Relaxed structures: Rb2PdSSe

In Rb2PdSSe, a fraction x of the Rb atoms was replaced by K. Every composition used one cell of 20 atoms with 8 of these sites, and the atoms and the lattice relaxed.

Rb2PdSSe (Cm), relaxed in r2SCAN (VASP):
{"group": "Cm", "cell": {"a": 13.481, "b": 10.009, "c": 8.398, "beta": 97.58}, "sites": [["Pd", "2a", 0.1145, 0, 0.6371], ["Pd", "2a", 0.1181, 0.5, 0.1495], ["Pd", "2a", 0.37, 0.5, 0.3973], ["Pd", "2a", 0.3701, 0, 0.8978], ["Rb", "4b", 0.2432, 0.1918, 0.2675], ["Rb", "4b", 0.2484, 0.3096, 0.7581], ["Rb", "4b", 0.4931, 0.3064, 0.0177], ["Rb", "4b", 0.4982, 0.1937, 0.5082], ["S", "2a", 0.0432, 0, 0.3609], ["S", "2a", 0.1941, 0.5, 0.4251], ["S", "2a", 0.4421, 0, 0.1752], ["S", "2a", 0.4422, 0.5, 0.6732], ["Se", "2a", 0.0497, 0.5, 0.8589], ["Se", "2a", 0.1882, 0, 0.9267], ["Se", "2a", 0.2972, 0.5, 0.1086], ["Se", "2a", 0.2978, 0, 0.6077]]}

K3Rb5Pd4S4Se4 (P1), relaxed in PBEsol (GPAW):
20
Lattice="-3.7176 -0.0046 7.2989 -5.5423 4.8831 -3.6355 -5.5432 -4.8799 -3.6298" pbc="T T T"
Se -9.248 -0.024 -5.039
Rb -5.526 -2.97 -3.469
Pd -11.115 0.024 -3.415
Pd -7.412 0.015 -3.396
K -5.534 2.975 -3.442
S -9.268 -0.017 -1.903
S -5.564 0.049 -1.905
S -12.94 0.074 -1.909
Rb -11.115 -1.886 0.094
K -7.412 -1.899 0.082
K -11.114 1.848 0.086
Rb -7.418 1.916 0.096
Rb -3.691 -1.891 0.184
Rb -3.689 1.852 0.189
Se -5.587 -0.089 2.257
Se -9.296 0.068 2.252
S -1.807 0.063 2.296
Pd -3.634 -0.006 3.805
Pd -7.446 -0.015 3.881
Se -5.504 -0.098 5.415

Rb3K5Pd4S4Se4 (P1), relaxed in PBEsol (GPAW):
20
Lattice="-3.701 -0.0007 7.2429 -5.5308 4.8257 -3.6115 -5.5329 -4.8282 -3.6117" pbc="T T T"
Se -9.222 0.069 -5.007
K -5.523 -2.954 -3.428
Pd -11.09 0.015 -3.396
Pd -7.384 -0.015 -3.379
Rb -5.515 2.926 -3.435
S -5.549 -0.091 -1.869
S -12.92 -0.03 -1.901
S -9.231 0.048 -1.89
K -7.391 -1.905 0.075
K -11.079 -1.843 0.072
Rb -11.081 1.855 0.086
K -7.395 1.88 0.07
K -3.692 -1.849 0.183
Rb -3.684 1.873 0.181
Se -9.252 -0.099 2.203
Se -5.575 0.051 2.207
S -1.808 -0.015 2.27
Pd -7.424 -0.022 3.846
Pd -3.631 0.014 3.774
Se -5.503 0.06 5.39

K7RbPd4S4Se4 (P1), relaxed in PBEsol (GPAW):
20
Lattice="-3.6889 0.0041 7.1784 -5.5178 4.764 -3.5787 -5.5203 -4.7719 -3.5855" pbc="T T T"
Se -9.204 -0.066 -5.002
K -5.504 -2.898 -3.404
Pd -11.062 -0.025 -3.372
Pd -7.379 -0.026 -3.35
K -5.503 2.897 -3.416
S -9.226 -0.06 -1.853
S -12.881 0.009 -1.863
S -5.545 0.017 -1.851
K -7.38 -1.868 0.076
K -11.057 -1.831 0.073
K -11.058 1.833 0.075
K -7.375 1.873 0.074
Rb -3.67 -1.843 0.177
K -3.672 1.838 0.182
Se -9.241 0.008 2.172
Se -5.553 0.02 2.184
S -1.788 0.017 2.227
Pd -3.611 0.019 3.739
Pd -7.404 0.018 3.813
Se -5.472 0.028 5.354

K2PdSSe (Cm), relaxed in PBEsol (GPAW):
{"group": "Cm", "cell": {"a": 13.142, "b": 9.477, "c": 8.034, "beta": 95.7}, "sites": [["K", "4b", 0.2433, 0.1941, 0.2674], ["K", "4b", 0.2486, 0.3074, 0.7575], ["K", "4b", 0.493, 0.3041, 0.0177], ["K", "4b", 0.4984, 0.196, 0.5077], ["Pd", "2a", 0.1148, 0, 0.637], ["Pd", "2a", 0.1176, 0.5, 0.1507], ["Pd", "2a", 0.3697, 0.5, 0.3976], ["Pd", "2a", 0.37, 0, 0.8984], ["S", "2a", 0.0452, 0, 0.3541], ["S", "2a", 0.192, 0.5, 0.4323], ["S", "2a", 0.4396, 0, 0.1821], ["S", "2a", 0.4401, 0.5, 0.6801], ["Se", "2a", 0.0522, 0.5, 0.8524], ["Se", "2a", 0.1857, 0, 0.9336], ["Se", "2a", 0.2992, 0.5, 0.1015], ["Se", "2a", 0.3002, 0, 0.601]]}
